Relaxed structures: SnMgSSe

Biaxial strain was applied to a sheet of SnMgSSe in its plane. Positive strain is tensile. Only the atoms relaxed in the strained cells.

A sheet of SnMgSSe, relaxed in PBEsol (GPAW):
4
Lattice="4.0288 0 0 -2.0144 3.4891 0 0 0 17.8003" pbc="T T F"
S 2.014 1.163 6.56
Mg 0 0 6.707
Sn 0 0 9.842
Se 2.014 1.163 11.301

A sheet of SnMgSSe, relaxed in vdW-DF-cx (VASP):
4
Lattice="4.0428 0 0 -2.0214 3.5012 0 0 0 17.8003" pbc="T T F"
S 2.021 1.167 6.557
Mg 0 0 6.685
Sn 0 0 9.844
Se 2.021 1.167 11.323

A sheet of SnMgSSe, relaxed in r2SCAN (VASP):
4
Lattice="4.0374 0 0 -2.0187 3.4965 0 0 0 17.8003" pbc="T T F"
S 2.019 1.166 6.512
Mg 0 0 6.647
Sn 0 0 9.895
Se 2.019 1.166 11.356

A sheet of SnMgSSe, relaxed in WC (SIESTA):
4
Lattice="4.0676 0 0 -2.0338 3.5226 0 0 0 17.8003" pbc="T T F"
S 2.034 1.174 6.558
Mg 0 0 6.708
Sn 0 0 9.83
Se 2.034 1.174 11.314

A sheet of SnMgSSe, +0.75% biaxial strain in its plane, relaxed in PBEsol (GPAW):
4
Lattice="4.059 0 0 -2.0295 3.5152 0 0 0 17.8003" pbc="T T F"
S 2.03 1.172 6.582
Mg 0 0 6.709
Sn 0 0 9.837
Se 2.03 1.172 11.281

A sheet of SnMgSSe, +0.75% biaxial strain in its plane, relaxed in r2SCAN (VASP):
4
Lattice="4.0677 0 0 -2.0338 3.5227 0 0 0 17.8003" pbc="T T F"
S 2.034 1.174 6.532
Mg 0 0 6.654
Sn 0 0 9.889
Se 2.034 1.174 11.335

A sheet of SnMgSSe, +0.75% biaxial strain in its plane, relaxed in WC (SIESTA):
4
Lattice="4.098 0 0 -2.049 3.5489 0 0 0 17.8003" pbc="T T F"
S 2.049 1.183 6.582
Mg 0 0 6.708
Sn 0 0 9.826
Se 2.049 1.183 11.294

A sheet of SnMgSSe, +1.5% biaxial strain in its plane, relaxed in PBEsol (GPAW):
4
Lattice="4.0892 0 0 -2.0446 3.5414 0 0 0 17.8003" pbc="T T F"
S 2.045 1.18 6.601
Mg 0 0 6.712
Sn 0 0 9.834
Se 2.045 1.18 11.262

A sheet of SnMgSSe, +1.5% biaxial strain in its plane, relaxed in r2SCAN (VASP):
4
Lattice="4.0979 0 0 -2.049 3.5489 0 0 0 17.8003" pbc="T T F"
S 2.049 1.183 6.551
Mg 0 0 6.661
Sn 0 0 9.883
Se 2.049 1.183 11.315

A sheet of SnMgSSe, +1.5% biaxial strain in its plane, relaxed in WC (SIESTA):
4
Lattice="4.1285 0 0 -2.0642 3.5754 0 0 0 17.8003" pbc="T T F"
S 2.064 1.192 6.602
Mg 0 0 6.71
Sn 0 0 9.823
Se 2.064 1.192 11.275

A sheet of SnMgSSe, +2.25% biaxial strain in its plane, relaxed in PBEsol (GPAW):
4
Lattice="4.1194 0 0 -2.0597 3.5675 0 0 0 17.8003" pbc="T T F"
S 2.06 1.189 6.618
Mg 0 0 6.716
Sn 0 0 9.832
Se 2.06 1.189 11.244

A sheet of SnMgSSe, +2.25% biaxial strain in its plane, relaxed in vdW-DF-cx (VASP):
4
Lattice="4.1337 0 0 -2.0669 3.5799 0 0 0 17.8003" pbc="T T F"
S 2.067 1.193 6.61
Mg 0 0 6.694
Sn 0 0 9.837
Se 2.067 1.193 11.269

A sheet of SnMgSSe, +2.25% biaxial strain in its plane, relaxed in r2SCAN (VASP):
4
Lattice="4.1282 0 0 -2.0641 3.5751 0 0 0 17.8003" pbc="T T F"
S 2.064 1.192 6.566
Mg 0 0 6.669
Sn 0 0 9.879
Se 2.064 1.192 11.295

A sheet of SnMgSSe, +2.25% biaxial strain in its plane, relaxed in WC (SIESTA):
4
Lattice="4.159 0 0 -2.0795 3.6018 0 0 0 17.8003" pbc="T T F"
S 2.079 1.201 6.618
Mg 0 0 6.713
Sn 0 0 9.821
Se 2.079 1.201 11.257
